Relaxed structures: Hf4Sb2AsP

In Hf4Sb2AsP, every Hf atom was replaced by Sc, Mn or Ta. Each began in the structure of Hf4Sb2AsP, and the atoms and the lattice relaxed within its symmetry.

Hf4Sb2AsP (P-3m1), relaxed in PBEsol (our DFT code):
{"group": "P-3m1", "cell": {"a": 3.808, "c": 13.085}, "sites": [["As", "1a", 0, 0, 0], ["Hf", "2d", "1/3", "2/3", 0.1097], ["Hf", "2d", "1/3", "2/3", 0.3999], ["P", "1b", 0, 0, 0.5], ["Sb", "2d", "1/3", "2/3", 0.7463]]}

Hf4Sb2AsP (P-3m1), relaxed in OFR2 (VASP):
{"group": "P-3m1", "cell": {"a": 3.826, "c": 13.051}, "sites": [["As", "1a", 0, 0, 0], ["Hf", "2d", "1/3", "2/3", 0.11], ["Hf", "2d", "1/3", "2/3", 0.3996], ["P", "1b", 0, 0, 0.5], ["Sb", "2d", "1/3", "2/3", 0.7465]]}

Hf4Sb2AsP (P-3m1), relaxed in r2SCAN+SOC (our DFT code):
{"group": "P-3m1", "cell": {"a": 3.851, "c": 13.12}, "sites": [["As", "1a", 0, 0, 0], ["Hf", "2d", "1/3", "2/3", 0.1099], ["Hf", "2d", "1/3", "2/3", 0.4], ["P", "1b", 0, 0, 0.5], ["Sb", "2d", "1/3", "2/3", 0.7465]]}

Hf4Sb2AsP (P-3m1), relaxed in HISS (our DFT code):
{"group": "P-3m1", "cell": {"a": 3.833, "c": 13.103}, "sites": [["As", "1a", 0, 0, 0], ["Hf", "2d", "1/3", "2/3", 0.1103], ["Hf", "2d", "1/3", "2/3", 0.3998], ["P", "1b", 0, 0, 0.5], ["Sb", "2d", "1/3", "2/3", 0.7465]]}

Hf4Sb2AsP (P-3m1), relaxed in HSE06 (our DFT code):
{"group": "P-3m1", "cell": {"a": 3.84, "c": 13.152}, "sites": [["As", "1a", 0, 0, 0], ["Hf", "2d", "1/3", "2/3", 0.1101], ["Hf", "2d", "1/3", "2/3", 0.3999], ["P", "1b", 0, 0, 0.5], ["Sb", "2d", "1/3", "2/3", 0.7464]]}

Sc4Sb2AsP (P-3m1), relaxed in PBEsol (our DFT code):
{"group": "P-3m1", "cell": {"a": 3.891, "c": 13.214}, "sites": [["As", "1a", 0, 0, 0], ["P", "1b", 0, 0, 0.5], ["Sb", "2d", "1/3", "2/3", 0.747], ["Sc", "2d", "1/3", "2/3", 0.1139], ["Sc", "2d", "1/3", "2/3", 0.3932]]}

Sc4Sb2AsP (P-3m1), relaxed in HISS (our DFT code):
{"group": "P-3m1", "cell": {"a": 3.959, "c": 13.189}, "sites": [["As", "1a", 0, 0, 0], ["P", "1b", 0, 0, 0.5], ["Sb", "2d", "1/3", "2/3", 0.7473], ["Sc", "2d", "1/3", "2/3", 0.1155], ["Sc", "2d", "1/3", "2/3", 0.3908]]}

Sc4Sb2AsP (P-3m1), relaxed in HSE06 (our DFT code):
{"group": "P-3m1", "cell": {"a": 3.952, "c": 13.231}, "sites": [["As", "1a", 0, 0, 0], ["P", "1b", 0, 0, 0.5], ["Sb", "2d", "1/3", "2/3", 0.7472], ["Sc", "2d", "1/3", "2/3", 0.1152], ["Sc", "2d", "1/3", "2/3", 0.3916]]}

Mn4Sb2AsP (P-3m1), spin-polarized, unstable to distortion according to a learned potential, relaxed in PBEsol (our DFT code):
{"group": "P-3m1", "cell": {"a": 3.711, "c": 10.332}, "sites": [["As", "1a", 0, 0, 0], ["Mn", "2d", "1/3", "2/3", 0.1152], ["Mn", "2d", "1/3", "2/3", 0.4226], ["P", "1b", 0, 0, 0.5], ["Sb", "2d", "1/3", "2/3", 0.7313]]}

Ta4Sb2AsP (P-3m1), unstable to distortion according to a learned potential, relaxed in PBEsol (our DFT code):
{"group": "P-3m1", "cell": {"a": 3.81, "c": 12.058}, "sites": [["As", "1a", 0, 0, 0], ["P", "1b", 0, 0, 0.5], ["Sb", "2d", "1/3", "2/3", 0.7472], ["Ta", "2d", "1/3", "2/3", 0.1014], ["Ta", "2d", "1/3", "2/3", 0.4075]]}

Ta4Sb2AsP (P-3m1), unstable to distortion according to a learned potential, relaxed in OFR2 (VASP):
{"group": "P-3m1", "cell": {"a": 3.852, "c": 11.929}, "sites": [["As", "1a", 0, 0, 0], ["P", "1b", 0, 0, 0.5], ["Sb", "2d", "1/3", "2/3", 0.7471], ["Ta", "2d", "1/3", "2/3", 0.1011], ["Ta", "2d", "1/3", "2/3", 0.4087]]}

Ta4Sb2AsP (P-3m1), unstable to distortion according to a learned potential, relaxed in r2SCAN+SOC (our DFT code):
{"group": "P-3m1", "cell": {"a": 3.87, "c": 11.953}, "sites": [["As", "1a", 0, 0, 0], ["P", "1b", 0, 0, 0.5], ["Sb", "2d", "1/3", "2/3", 0.7473], ["Ta", "2d", "1/3", "2/3", 0.1002], ["Ta", "2d", "1/3", "2/3", 0.4094]]}

Ta4Sb2AsP (P-3m1), unstable to distortion according to a learned potential, relaxed in HISS (our DFT code) (doubtful: it relaxed to a cell whose proportions differ from the given one's by over 8%):
{"group": "P-3m1", "cell": {"a": 3.956, "c": 11.327}, "sites": [["As", "1a", 0, 0, 0], ["P", "1b", 0, 0, 0.5], ["Sb", "2d", "1/3", "2/3", 0.7475], ["Ta", "2d", "1/3", "2/3", 0.0948], ["Ta", "2d", "1/3", "2/3", 0.4126]]}

Ta4Sb2AsP (P-3m1), unstable to distortion according to a learned potential, relaxed in HSE06 (our DFT code):
{"group": "P-3m1", "cell": {"a": 3.874, "c": 11.82}, "sites": [["As", "1a", 0, 0, 0], ["P", "1b", 0, 0, 0.5], ["Sb", "2d", "1/3", "2/3", 0.7472], ["Ta", "2d", "1/3", "2/3", 0.0994], ["Ta", "2d", "1/3", "2/3", 0.4101]]}

Ta4Sb2AsP (P-3m1), held on the lattice of Hf4Sb2AsP, relaxed in r2SCAN (our DFT code):
{"group": "P-3m1", "cell": {"a": 3.853, "c": 13.127}, "sites": [["As", "1a", 0, 0, 0], ["P", "1b", 0, 0, 0.5], ["Sb", "2d", "1/3", "2/3", 0.7478], ["Ta", "2d", "1/3", "2/3", 0.0995], ["Ta", "2d", "1/3", "2/3", 0.4115]]}

Ta4Sb2AsP (P-3m1), held on the lattice of Hf4Sb2AsP, relaxed in PBEsol (our DFT code):
{"group": "P-3m1", "cell": {"a": 3.808, "c": 13.085}, "sites": [["As", "1a", 0, 0, 0], ["P", "1b", 0, 0, 0.5], ["Sb", "2d", "1/3", "2/3", 0.7473], ["Ta", "2d", "1/3", "2/3", 0.1001], ["Ta", "2d", "1/3", "2/3", 0.4103]]}

Ta4Sb2AsP (P-3m1), held on the lattice of Hf4Sb2AsP, relaxed in HISS (our DFT code):
{"group": "P-3m1", "cell": {"a": 3.833, "c": 13.102}, "sites": [["As", "1a", 0, 0, 0], ["P", "1b", 0, 0, 0.5], ["Sb", "2d", "1/3", "2/3", 0.7482], ["Ta", "2d", "1/3", "2/3", 0.0983], ["Ta", "2d", "1/3", "2/3", 0.4121]]}

Ta4Sb2AsP (P-3m1), held on the lattice of Hf4Sb2AsP, relaxed in HSE06 (our DFT code):
{"group": "P-3m1", "cell": {"a": 3.84, "c": 13.151}, "sites": [["As", "1a", 0, 0, 0], ["P", "1b", 0, 0, 0.5], ["Sb", "2d", "1/3", "2/3", 0.7479], ["Ta", "2d", "1/3", "2/3", 0.0988], ["Ta", "2d", "1/3", "2/3", 0.4116]]}
